Relaxed structures: Ta2TiSi3C6

In Ta2TiSi3C6, one C atom in 18 (site 5 of 6) was replaced by B or N. All runs used one cell of 36 atoms, in which the atoms and the lattice relaxed.

Ta2TiSi3C6 (P3m1), relaxed in r2SCAN+D3(BJ)-ATM:
{"group": "P3m1", "cell": {"a": 3.202, "c": 16.192}, "sites": [["C", "1a", 0, 0, 0.2231], ["C", "1a", 0, 0, 0.5282], ["C", "1b", "1/3", "2/3", 0.0346], ["C", "1b", "1/3", "2/3", 0.7031], ["C", "1c", "2/3", "1/3", 0.3758], ["C", "1c", "2/3", "1/3", 0.8841], ["Si", "1a", 0, 0, 0.3417], ["Si", "1c", "2/3", "1/3", 0.0024], ["Si", "1c", "2/3", "1/3", 0.4959], ["Ta", "1b", "1/3", "2/3", 0.1691], ["Ta", "1b", "1/3", "2/3", 0.8293], ["Ti", "1a", 0, 0, 0.6588]]}

B substituting for C (site 5 of 6) in Ta2TiSi3C6 (P3m1), 1 in 18, relaxed in r2SCAN:
{"group": "P31m", "cell": {"a": 5.6, "c": 16.148}, "sites": [["B", "1a", 0, 0, 0.468], ["C", "1a", 0, 0, 0.7775], ["C", "2b", "1/3", "2/3", 0.4725], ["C", "2b", "1/3", "2/3", 0.7784], ["C", "3c", 0, 0.3328, 0.9665], ["C", "3c", 0, 0.3421, 0.2958], ["C", "3c", 0, 0.6644, 0.1169], ["C", "3c", 0, 0.6648, 0.625], ["Si", "1a", 0, 0, 0.6567], ["Si", "2b", "1/3", "2/3", 0.6587], ["Si", "3c", 0, 0.6565, 0.503], ["Si", "3c", 0, 0.6662, 0.9979], ["Ta", "3c", 0, 0.33, 0.1701], ["Ta", "3c", 0, 0.3328, 0.831], ["Ti", "1a", 0, 0, 0.3343], ["Ti", "2b", "1/3", "2/3", 0.3435]]}

B substituting for C (site 5 of 6) in Ta2TiSi3C6 (P3m1), 1 in 18, relaxed in PBEsol:
{"group": "P31m", "cell": {"a": 5.578, "c": 16.104}, "sites": [["B", "1a", 0, 0, 0.4687], ["C", "1a", 0, 0, 0.7773], ["C", "2b", "1/3", "2/3", 0.4723], ["C", "2b", "1/3", "2/3", 0.7782], ["C", "3c", 0, 0.3329, 0.966], ["C", "3c", 0, 0.3409, 0.2968], ["C", "3c", 0, 0.6649, 0.6247], ["C", "3c", 0, 0.6655, 0.1169], ["Si", "1a", 0, 0, 0.656], ["Si", "2b", "1/3", "2/3", 0.6581], ["Si", "3c", 0, 0.6557, 0.5025], ["Si", "3c", 0, 0.6664, 0.9977], ["Ta", "3c", 0, 0.3315, 0.171], ["Ta", "3c", 0, 0.3328, 0.8311], ["Ti", "1a", 0, 0, 0.3351], ["Ti", "2b", "1/3", "2/3", 0.3435]]}

B substituting for C (site 5 of 6) in Ta2TiSi3C6 (P3m1), 1 in 18, relaxed in r2SCAN+D3(BJ)-ATM:
{"group": "P31m", "cell": {"a": 5.586, "c": 16.108}, "sites": [["B", "1a", 0, 0, 0.4679], ["C", "1a", 0, 0, 0.7774], ["C", "2b", "1/3", "2/3", 0.4727], ["C", "2b", "1/3", "2/3", 0.7782], ["C", "3c", 0, 0.3328, 0.9665], ["C", "3c", 0, 0.3423, 0.296], ["C", "3c", 0, 0.6644, 0.1167], ["C", "3c", 0, 0.6649, 0.625], ["Si", "1a", 0, 0, 0.6566], ["Si", "2b", "1/3", "2/3", 0.6585], ["Si", "3c", 0, 0.6567, 0.503], ["Si", "3c", 0, 0.6662, 0.9977], ["Ta", "3c", 0, 0.33, 0.1702], ["Ta", "3c", 0, 0.3329, 0.831], ["Ti", "1a", 0, 0, 0.3344], ["Ti", "2b", "1/3", "2/3", 0.3438]]}

N substituting for C (site 5 of 6) in Ta2TiSi3C6 (P3m1), 1 in 18, relaxed in r2SCAN:
{"group": "P31m", "cell": {"a": 5.537, "c": 16.272}, "sites": [["C", "1a", 0, 0, 0.7767], ["C", "2b", "1/3", "2/3", 0.4719], ["C", "2b", "1/3", "2/3", 0.7759], ["C", "3c", 0, 0.3288, 0.2973], ["C", "3c", 0, 0.3335, 0.9648], ["C", "3c", 0, 0.667, 0.1155], ["C", "3c", 0, 0.669, 0.6233], ["N", "1a", 0, 0, 0.4755], ["Si", "1a", 0, 0, 0.6604], ["Si", "2b", "1/3", "2/3", 0.6591], ["Si", "3c", 0, 0.6647, 0.5057], ["Si", "3c", 0, 0.6668, 0.9974], ["Ta", "3c", 0, 0.3338, 0.8308], ["Ta", "3c", 0, 0.3341, 0.1708], ["Ti", "1a", 0, 0, 0.3422], ["Ti", "2b", "1/3", "2/3", 0.3382]]}

N substituting for C (site 5 of 6) in Ta2TiSi3C6 (P3m1), 1 in 18, relaxed in PBEsol:
{"group": "P31m", "cell": {"a": 5.516, "c": 16.236}, "sites": [["C", "1a", 0, 0, 0.7768], ["C", "2b", "1/3", "2/3", 0.4716], ["C", "2b", "1/3", "2/3", 0.7757], ["C", "3c", 0, 0.3288, 0.2979], ["C", "3c", 0, 0.3335, 0.9644], ["C", "3c", 0, 0.667, 0.1157], ["C", "3c", 0, 0.6691, 0.623], ["N", "1a", 0, 0, 0.4752], ["Si", "1a", 0, 0, 0.6599], ["Si", "2b", "1/3", "2/3", 0.6583], ["Si", "3c", 0, 0.6649, 0.505], ["Si", "3c", 0, 0.6668, 0.9973], ["Ta", "3c", 0, 0.334, 0.1717], ["Ta", "3c", 0, 0.3341, 0.8309], ["Ti", "1a", 0, 0, 0.343], ["Ti", "2b", "1/3", "2/3", 0.3389]]}

N substituting for C (site 5 of 6) in Ta2TiSi3C6 (P3m1), 1 in 18, relaxed in r2SCAN+D3(BJ)-ATM:
{"group": "P31m", "cell": {"a": 5.524, "c": 16.233}, "sites": [["C", "1a", 0, 0, 0.7766], ["C", "2b", "1/3", "2/3", 0.4719], ["C", "2b", "1/3", "2/3", 0.7757], ["C", "3c", 0, 0.3287, 0.2974], ["C", "3c", 0, 0.3335, 0.9649], ["C", "3c", 0, 0.6671, 0.1154], ["C", "3c", 0, 0.669, 0.6232], ["N", "1a", 0, 0, 0.4756], ["Si", "1a", 0, 0, 0.6603], ["Si", "2b", "1/3", "2/3", 0.6589], ["Si", "3c", 0, 0.6647, 0.5056], ["Si", "3c", 0, 0.6668, 0.9973], ["Ta", "3c", 0, 0.3339, 0.8308], ["Ta", "3c", 0, 0.3341, 0.1709], ["Ti", "1a", 0, 0, 0.3425], ["Ti", "2b", "1/3", "2/3", 0.3385]]}

N substituting for C (site 5 of 6) in Ta2TiSi3C6 (P3m1), 1 in 18, relaxed in HSE06:
{"group": "P31m", "cell": {"a": 5.529, "c": 16.224}, "sites": [["C", "1a", 0, 0, 0.7767], ["C", "2b", "1/3", "2/3", 0.4715], ["C", "2b", "1/3", "2/3", 0.7758], ["C", "3c", 0, 0.328, 0.2979], ["C", "3c", 0, 0.3336, 0.965], ["C", "3c", 0, 0.6678, 0.1162], ["C", "3c", 0, 0.6691, 0.6231], ["N", "1a", 0, 0, 0.4753], ["Si", "1a", 0, 0, 0.66], ["Si", "2b", "1/3", "2/3", 0.6585], ["Si", "3c", 0, 0.6649, 0.5054], ["Si", "3c", 0, 0.667, 0.9975], ["Ta", "3c", 0, 0.3339, 0.8306], ["Ta", "3c", 0, 0.3353, 0.171], ["Ti", "1a", 0, 0, 0.3423], ["Ti", "2b", "1/3", "2/3", 0.3378]]}
